Relaxed structures: Cd2STe

Hydrostatic pressure was applied to Cd2STe. The atoms and the lattice relaxed at each pressure.

Cd2STe (Pmn21), relaxed in LDA (VASP):
{"group": "Pmn2_1", "cell": {"a": 4.312, "b": 8.657, "c": 6.051}, "sites": [["Cd", "2a", 0, 0.108, 0.0279], ["Cd", "2a", 0, 0.6464, 0.9699], ["S", "2a", 0, 0.8906, 0.7492], ["Te", "2a", 0, 0.3649, 0.7529]]}

Cd2STe (Pmn21), relaxed in r2SCAN+D3(BJ)+SOC (our DFT code):
{"group": "Pmn2_1", "cell": {"a": 4.372, "b": 8.784, "c": 6.117}, "sites": [["Cd", "2a", 0, 0.1066, 0.0287], ["Cd", "2a", 0, 0.6456, 0.9688], ["S", "2a", 0, 0.8902, 0.7493], ["Te", "2a", 0, 0.3637, 0.7532]]}

Cd2STe (Pmn21), relaxed in SCAN+rVV10 (VASP):
{"group": "Pmn2_1", "cell": {"a": 4.354, "b": 8.768, "c": 6.143}, "sites": [["Cd", "2a", 0, 0.1086, 0.0281], ["Cd", "2a", 0, 0.6454, 0.9688], ["S", "2a", 0, 0.8905, 0.7507], ["Te", "2a", 0, 0.3645, 0.7524]]}

Cd2STe (Pmn21), at 0.5 GPa, relaxed in HSE06 (our DFT code):
{"group": "Pmn2_1", "cell": {"a": 4.382, "b": 8.809, "c": 6.154}, "sites": [["Cd", "2a", 0, 0.107, 0.027], ["Cd", "2a", 0, 0.6458, 0.9703], ["S", "2a", 0, 0.8896, 0.7496], ["Te", "2a", 0, 0.3645, 0.7531]]}

Cd2STe (Pmn21), at 0.5 GPa, relaxed in PBEsol (our DFT code):
{"group": "Pmn2_1", "cell": {"a": 4.337, "b": 8.714, "c": 6.082}, "sites": [["Cd", "2a", 0, 0.1075, 0.028], ["Cd", "2a", 0, 0.6467, 0.9695], ["S", "2a", 0, 0.8906, 0.7491], ["Te", "2a", 0, 0.3648, 0.7533]]}

Cd2STe (Pmn21), at 0.5 GPa, relaxed in r2SCAN (our DFT code):
{"group": "Pmn2_1", "cell": {"a": 4.384, "b": 8.805, "c": 6.133}, "sites": [["Cd", "2a", 0, 0.1066, 0.0284], ["Cd", "2a", 0, 0.6456, 0.9691], ["S", "2a", 0, 0.89, 0.7494], ["Te", "2a", 0, 0.3638, 0.753]]}

Cd2STe (Pmn21), at 0.5 GPa, relaxed in LDA (VASP):
{"group": "Pmn2_1", "cell": {"a": 4.3, "b": 8.632, "c": 6.031}, "sites": [["Cd", "2a", 0, 0.108, 0.0283], ["Cd", "2a", 0, 0.6465, 0.9695], ["S", "2a", 0, 0.8909, 0.7491], ["Te", "2a", 0, 0.3648, 0.7531]]}

Cd2STe (Pmn21), at 0.5 GPa, relaxed in r2SCAN+D3(BJ)+SOC (our DFT code):
{"group": "Pmn2_1", "cell": {"a": 4.359, "b": 8.758, "c": 6.093}, "sites": [["Cd", "2a", 0, 0.1066, 0.0292], ["Cd", "2a", 0, 0.6456, 0.9683], ["S", "2a", 0, 0.8904, 0.7493], ["Te", "2a", 0, 0.3635, 0.7532]]}

Cd2STe (Pmn21), at 0.5 GPa, relaxed in SCAN+rVV10 (VASP):
{"group": "Pmn2_1", "cell": {"a": 4.336, "b": 8.737, "c": 6.133}, "sites": [["Cd", "2a", 0, 0.1089, 0.0281], ["Cd", "2a", 0, 0.6457, 0.9687], ["S", "2a", 0, 0.8908, 0.7506], ["Te", "2a", 0, 0.3646, 0.7526]]}

Cd2STe (Pmn21), at 1 GPa, relaxed in HSE06 (our DFT code):
{"group": "Pmn2_1", "cell": {"a": 4.368, "b": 8.782, "c": 6.132}, "sites": [["Cd", "2a", 0, 0.107, 0.0274], ["Cd", "2a", 0, 0.6457, 0.9698], ["S", "2a", 0, 0.8898, 0.7496], ["Te", "2a", 0, 0.3643, 0.7532]]}

Cd2STe (Pmn21), at 1 GPa, relaxed in PBEsol (our DFT code):
{"group": "Pmn2_1", "cell": {"a": 4.324, "b": 8.689, "c": 6.061}, "sites": [["Cd", "2a", 0, 0.1076, 0.0285], ["Cd", "2a", 0, 0.6467, 0.969], ["S", "2a", 0, 0.8909, 0.7491], ["Te", "2a", 0, 0.3647, 0.7534]]}

Cd2STe (Pmn21), at 1 GPa, relaxed in r2SCAN (our DFT code):
{"group": "Pmn2_1", "cell": {"a": 4.371, "b": 8.779, "c": 6.11}, "sites": [["Cd", "2a", 0, 0.1066, 0.0289], ["Cd", "2a", 0, 0.6455, 0.9686], ["S", "2a", 0, 0.8902, 0.7494], ["Te", "2a", 0, 0.3636, 0.7531]]}

Cd2STe (Pmn21), at 1 GPa, relaxed in LDA (VASP):
{"group": "Pmn2_1", "cell": {"a": 4.288, "b": 8.609, "c": 6.012}, "sites": [["Cd", "2a", 0, 0.1081, 0.0287], ["Cd", "2a", 0, 0.6465, 0.9691], ["S", "2a", 0, 0.8911, 0.7491], ["Te", "2a", 0, 0.3647, 0.7531]]}

Cd2STe (Pmn21), at 1 GPa, relaxed in r2SCAN+D3(BJ)+SOC (our DFT code):
{"group": "Pmn2_1", "cell": {"a": 4.347, "b": 8.734, "c": 6.071}, "sites": [["Cd", "2a", 0, 0.1066, 0.0297], ["Cd", "2a", 0, 0.6455, 0.9677], ["S", "2a", 0, 0.8906, 0.7492], ["Te", "2a", 0, 0.3634, 0.7533]]}

Cd2STe (Pmn21), at 1 GPa, relaxed in SCAN+rVV10 (VASP):
{"group": "Pmn2_1", "cell": {"a": 4.321, "b": 8.709, "c": 6.118}, "sites": [["Cd", "2a", 0, 0.1088, 0.0281], ["Cd", "2a", 0, 0.6458, 0.9687], ["S", "2a", 0, 0.8912, 0.7503], ["Te", "2a", 0, 0.3647, 0.7529]]}

Cd2STe (Pmn21), at 1.5 GPa, relaxed in HSE06 (our DFT code):
{"group": "Pmn2_1", "cell": {"a": 4.354, "b": 8.757, "c": 6.11}, "sites": [["Cd", "2a", 0, 0.107, 0.0279], ["Cd", "2a", 0, 0.6457, 0.9694], ["S", "2a", 0, 0.89, 0.7495], ["Te", "2a", 0, 0.3642, 0.7533]]}

Cd2STe (Pmn21), at 1.5 GPa, relaxed in PBEsol (our DFT code):
{"group": "Pmn2_1", "cell": {"a": 4.312, "b": 8.664, "c": 6.039}, "sites": [["Cd", "2a", 0, 0.1076, 0.029], ["Cd", "2a", 0, 0.6467, 0.9685], ["S", "2a", 0, 0.8912, 0.749], ["Te", "2a", 0, 0.3646, 0.7534]]}

Cd2STe (Pmn21), at 1.5 GPa, relaxed in LDA (VASP):
{"group": "Pmn2_1", "cell": {"a": 4.277, "b": 8.587, "c": 5.993}, "sites": [["Cd", "2a", 0, 0.1082, 0.0291], ["Cd", "2a", 0, 0.6466, 0.9687], ["S", "2a", 0, 0.8914, 0.749], ["Te", "2a", 0, 0.3647, 0.7532]]}

Cd2STe (Pmn21), at 1.5 GPa, relaxed in r2SCAN+D3(BJ)+SOC (our DFT code):
{"group": "Pmn2_1", "cell": {"a": 4.336, "b": 8.711, "c": 6.048}, "sites": [["Cd", "2a", 0, 0.1066, 0.0302], ["Cd", "2a", 0, 0.6454, 0.9672], ["S", "2a", 0, 0.8908, 0.7492], ["Te", "2a", 0, 0.3632, 0.7533]]}

Cd2STe (Pmn21), at 1.5 GPa, relaxed in SCAN+rVV10 (VASP):
{"group": "Pmn2_1", "cell": {"a": 4.307, "b": 8.68, "c": 6.108}, "sites": [["Cd", "2a", 0, 0.1089, 0.0281], ["Cd", "2a", 0, 0.6461, 0.9687], ["S", "2a", 0, 0.8916, 0.7501], ["Te", "2a", 0, 0.3648, 0.7531]]}

Cd2STe (Pmn21), at 2 GPa, relaxed in HSE06 (our DFT code):
{"group": "Pmn2_1", "cell": {"a": 4.342, "b": 8.733, "c": 6.089}, "sites": [["Cd", "2a", 0, 0.1071, 0.0283], ["Cd", "2a", 0, 0.6456, 0.9689], ["S", "2a", 0, 0.8902, 0.7495], ["Te", "2a", 0, 0.3641, 0.7533]]}

Cd2STe (Pmn21), at 2 GPa, relaxed in PBEsol (our DFT code):
{"group": "Pmn2_1", "cell": {"a": 4.3, "b": 8.641, "c": 6.019}, "sites": [["Cd", "2a", 0, 0.1077, 0.0295], ["Cd", "2a", 0, 0.6467, 0.968], ["S", "2a", 0, 0.8914, 0.749], ["Te", "2a", 0, 0.3645, 0.7535]]}

Cd2STe (Pmn21), at 2 GPa, relaxed in r2SCAN (our DFT code):
{"group": "Pmn2_1", "cell": {"a": 4.347, "b": 8.731, "c": 6.067}, "sites": [["Cd", "2a", 0, 0.1067, 0.0299], ["Cd", "2a", 0, 0.6454, 0.9676], ["S", "2a", 0, 0.8906, 0.7493], ["Te", "2a", 0, 0.3633, 0.7531]]}

Cd2STe (Pmn21), at 2 GPa, relaxed in LDA (VASP):
{"group": "Pmn2_1", "cell": {"a": 4.267, "b": 8.566, "c": 5.974}, "sites": [["Cd", "2a", 0, 0.1084, 0.0295], ["Cd", "2a", 0, 0.6467, 0.9683], ["S", "2a", 0, 0.8917, 0.749], ["Te", "2a", 0, 0.3647, 0.7532]]}

Cd2STe (Pmn21), at 2 GPa, relaxed in r2SCAN+D3(BJ)+SOC (our DFT code):
{"group": "Pmn2_1", "cell": {"a": 4.325, "b": 8.689, "c": 6.026}, "sites": [["Cd", "2a", 0, 0.1067, 0.0307], ["Cd", "2a", 0, 0.6454, 0.9668], ["S", "2a", 0, 0.8911, 0.7492], ["Te", "2a", 0, 0.3631, 0.7533]]}

Cd2STe (Pmn21), at 2 GPa, relaxed in SCAN+rVV10 (VASP):
{"group": "Pmn2_1", "cell": {"a": 4.294, "b": 8.65, "c": 6.096}, "sites": [["Cd", "2a", 0, 0.1093, 0.0283], ["Cd", "2a", 0, 0.6468, 0.9689], ["S", "2a", 0, 0.8922, 0.7496], ["Te", "2a", 0, 0.3652, 0.7532]]}
